Relaxed structures: Mn5Si3

In Mn5Si3, one Si atom in 12 was replaced by Ga or Sn. All runs used one cell of 32 atoms, in which the atoms and the lattice relaxed.

Mn5Si3 (P63/mcm), relaxed in r2SCAN:
{"group": "P6_3/mcm", "cell": {"a": 6.676, "c": 4.527}, "sites": [["Mn", "4d", "1/3", "2/3", 0], ["Mn", "6g", 0, 0.239, 0.25], ["Si", "6g", 0, 0.3937, 0.75]]}

Ga substituting for Si in Mn5Si3 (P63/mcm), 1 in 12, spin-polarized, relaxed in r2SCAN:
{"group": "Amm2", "cell": {"a": 9.68, "b": 12.095, "c": 6.981}, "sites": [["Ga", "2b", 0.5, 0, 0.6021], ["Mn", "2a", 0, 0, 0.2424], ["Mn", "2b", 0.5, 0, 0.2388], ["Mn", "4c", 0.2447, 0, 0.7583], ["Mn", "4d", 0, 0.122, 0.878], ["Mn", "4e", 0.5, 0.1233, 0.8838], ["Mn", "8f", 0.1245, 0.1665, 0.4993], ["Mn", "8f", 0.2496, 0.1219, 0.1222], ["Mn", "8f", 0.3734, 0.1697, 0.498], ["Si", "2a", 0, 0, 0.5993], ["Si", "4c", 0.2505, 0, 0.4], ["Si", "4d", 0, 0.2, 0.1994], ["Si", "4e", 0.5, 0.2004, 0.2015], ["Si", "8f", 0.2492, 0.1992, 0.7993]]}

Ga substituting for Si in Mn5Si3 (P63/mcm), 1 in 12, spin-polarized, relaxed in PBEsol (doubtful):
{"group": "Amm2", "cell": {"a": 9.14, "b": 11.739, "c": 6.671}, "sites": [["Ga", "2b", 0.5, 0, 0.6093], ["Mn", "2a", 0, 0, 0.2226], ["Mn", "2b", 0.5, 0, 0.2098], ["Mn", "4c", 0.2457, 0, 0.7846], ["Mn", "4d", 0, 0.121, 0.8812], ["Mn", "4e", 0.5, 0.1241, 0.8905], ["Mn", "8f", 0.1248, 0.164, 0.4994], ["Mn", "8f", 0.2489, 0.1212, 0.1169], ["Mn", "8f", 0.3735, 0.1672, 0.4983], ["Si", "2a", 0, 0, 0.6077], ["Si", "4c", 0.2496, 0, 0.39], ["Si", "4d", 0, 0.1997, 0.1958], ["Si", "4e", 0.5, 0.202, 0.2001], ["Si", "8f", 0.2496, 0.2003, 0.8019]]}

Sn substituting for Si in Mn5Si3 (P63/mcm), 1 in 12, spin-polarized, relaxed in r2SCAN:
{"group": "Amm2", "cell": {"a": 9.745, "b": 12.201, "c": 7.027}, "sites": [["Mn", "2a", 0, 0, 0.2401], ["Mn", "2b", 0.5, 0, 0.2284], ["Mn", "4c", 0.2363, 0, 0.7605], ["Mn", "4d", 0, 0.1226, 0.8772], ["Mn", "4e", 0.5, 0.1293, 0.8926], ["Mn", "8f", 0.124, 0.1664, 0.4988], ["Mn", "8f", 0.2492, 0.1225, 0.1227], ["Mn", "8f", 0.3716, 0.1733, 0.4957], ["Si", "2a", 0, 0, 0.5976], ["Si", "4c", 0.2459, 0, 0.398], ["Si", "4d", 0, 0.2001, 0.1987], ["Si", "4e", 0.5, 0.2008, 0.204], ["Si", "8f", 0.247, 0.1986, 0.7987], ["Sn", "2b", 0.5, 0, 0.6083]]}

Sn substituting for Si in Mn5Si3 (P63/mcm), 1 in 12, spin-polarized, relaxed in PBEsol (doubtful):
{"group": "Amm2", "cell": {"a": 9.206, "b": 11.82, "c": 6.719}, "sites": [["Mn", "2a", 0, 0, 0.2208], ["Mn", "2b", 0.5, 0, 0.1983], ["Mn", "4c", 0.2356, 0, 0.7891], ["Mn", "4d", 0, 0.122, 0.88], ["Mn", "4e", 0.5, 0.1291, 0.8992], ["Mn", "8f", 0.1237, 0.1643, 0.4979], ["Mn", "8f", 0.2478, 0.1216, 0.1171], ["Mn", "8f", 0.3697, 0.1717, 0.4969], ["Si", "2a", 0, 0, 0.6062], ["Si", "4c", 0.2443, 0, 0.3878], ["Si", "4d", 0, 0.1995, 0.1945], ["Si", "4e", 0.5, 0.2028, 0.2048], ["Si", "8f", 0.2469, 0.1991, 0.801], ["Sn", "2b", 0.5, 0, 0.612]]}
